Relaxed structures: Pd5Si2

In Pd5Si2, every Pd atom was replaced by Ni or Pt. Each began in the structure of Pd5Si2, and the atoms and the lattice relaxed within its symmetry.

Pd5Si2 (C2/c), relaxed in optPBE-vdW (VASP):
{"group": "C2/c", "cell": {"a": 13.068, "b": 5.919, "c": 5.561, "beta": 97.61}, "sites": [["Pd", "4e", 0, 0.0384, 0.25], ["Pd", "8f", 0.0912, 0.3718, 0.9652], ["Pd", "8f", 0.2214, 0.0705, 0.2985], ["Si", "8f", 0.1114, 0.237, 0.563]]}

Ni5Si2 (started in C2/c), relaxed in PBEsol (VASP) (doubtful: it relaxed to a cell whose proportions differ from the given one's by over 8%):
{"group": "Cccm", "cell": {"a": 5.649, "b": 11.002, "c": 4.859}, "sites": [["Ni", "4a", 0, 0, 0.25], ["Ni", "8h", 0, 0.2291, 0.25], ["Ni", "8l", 0.1627, 0.4061, 0.5], ["Si", "8l", 0.2326, 0.3833, 0]]}

Ni5Si2 (C2/c), relaxed in optPBE-vdW (VASP):
{"group": "C2/c", "cell": {"a": 11.227, "b": 5.729, "c": 4.94, "beta": 90.0}, "sites": [["Ni", "4e", 0, 0.0001, 0.25], ["Ni", "8f", 0.0936, 0.3403, 0.9999], ["Ni", "8f", 0.2286, 0, 0.75], ["Si", "8f", 0.116, 0.2655, 0.5]]}

Pt5Si2 (C2/c), unstable to distortion according to a learned potential, relaxed in r2SCAN (VASP):
{"group": "C2/c", "cell": {"a": 13.385, "b": 6.071, "c": 5.39, "beta": 104.38}, "sites": [["Pt", "4e", 0, 0.0361, 0.75], ["Pt", "8f", 0.0906, 0.3769, 0.4961], ["Pt", "8f", 0.2158, 0.0662, 0.8359], ["Si", "8f", 0.1149, 0.2425, 0.0968]]}

Pt5Si2 (C2/c), unstable to distortion according to a learned potential, relaxed in PBEsol (VASP):
{"group": "C2/c", "cell": {"a": 13.33, "b": 6.077, "c": 5.324, "beta": 104.84}, "sites": [["Pt", "4e", 0, 0.0346, 0.75], ["Pt", "8f", 0.0898, 0.3745, 0.5036], ["Pt", "8f", 0.2165, 0.0663, 0.8339], ["Si", "8f", 0.115, 0.2442, 0.0981]]}

Pt5Si2 (C2/c), unstable to distortion according to a learned potential, relaxed in optPBE-vdW (VASP):
{"group": "C2/c", "cell": {"a": 13.605, "b": 6.128, "c": 5.441, "beta": 104.49}, "sites": [["Pt", "4e", 0, 0.0391, 0.75], ["Pt", "8f", 0.0911, 0.3782, 0.4966], ["Pt", "8f", 0.2157, 0.0667, 0.8342], ["Si", "8f", 0.1155, 0.2415, 0.0981]]}

Ni5Si2 (C2/c), held on the lattice of Pd5Si2, relaxed in r2SCAN (VASP):
{"group": "C2/c", "cell": {"a": 12.91, "b": 5.856, "c": 5.513, "beta": 97.75}, "sites": [["Ni", "4e", 0, 0.0273, 0.25], ["Ni", "8f", 0.0768, 0.3669, 0.9567], ["Ni", "8f", 0.2235, 0.0654, 0.3391], ["Si", "8f", 0.1087, 0.238, 0.567]]}

Ni5Si2 (C2/c), held on the lattice of Pd5Si2, relaxed in PBEsol (VASP):
{"group": "C2/c", "cell": {"a": 12.679, "b": 5.911, "c": 5.401, "beta": 96.72}, "sites": [["Ni", "4e", 0, 0.0215, 0.25], ["Ni", "8f", 0.0831, 0.3619, 0.9664], ["Ni", "8f", 0.2246, 0.0576, 0.3192], ["Si", "8f", 0.1081, 0.2429, 0.5537]]}

Ni5Si2 (C2/c), held on the lattice of Pd5Si2, relaxed in optPBE-vdW (VASP):
{"group": "C2/c", "cell": {"a": 13.069, "b": 5.916, "c": 5.562, "beta": 97.6}, "sites": [["Ni", "4e", 0, 0.0273, 0.25], ["Ni", "8f", 0.0801, 0.3667, 0.961], ["Ni", "8f", 0.2232, 0.0641, 0.3332], ["Si", "8f", 0.1088, 0.2384, 0.5654]]}
